Relaxed structures: ZnGeN2

Shear strain was applied to ZnGeN2 between [11-20] and [1-100]. The strain is the decrease of the right angle between them, in hundredths of a radian. Indices refer to the conventional cell of the ordered crystal (R3m). Only the atoms relaxed in the strained cells.

ZnGeN2 (R3m), +0.75% shear strain between [11-20] and [1-100], relaxed in PBE (VASP):
4
Lattice="-1.6016 2.7862 0 -3.2242 -0.0121 0 1.6086 -0.9247 5.3235" pbc="T T T"
Ge 0.002 0 0.111
N 0.001 0 1.904
Zn -1.614 0.925 2.591
N -1.606 0.925 4.71

ZnGeN2 (R3m), +1.5% shear strain between [11-20] and [1-100], relaxed in PBE (VASP):
4
Lattice="-1.5912 2.7801 0 -3.2242 -0.0242 0 1.6051 -0.9187 5.3235" pbc="T T T"
Ge 0.005 0 0.111
N 0.002 0 1.905
Zn -1.617 0.919 2.591
N -1.6 0.919 4.71

ZnGeN2 (R3m), +2.25% shear strain between [11-20] and [1-100], relaxed in PBE (VASP):
4
Lattice="-1.5807 2.7741 0 -3.2242 -0.0363 0 1.6016 -0.9126 5.3235" pbc="T T T"
Ge 0.007 0 0.111
N 0.003 0 1.905
Zn -1.619 0.913 2.591
N -1.594 0.912 4.71
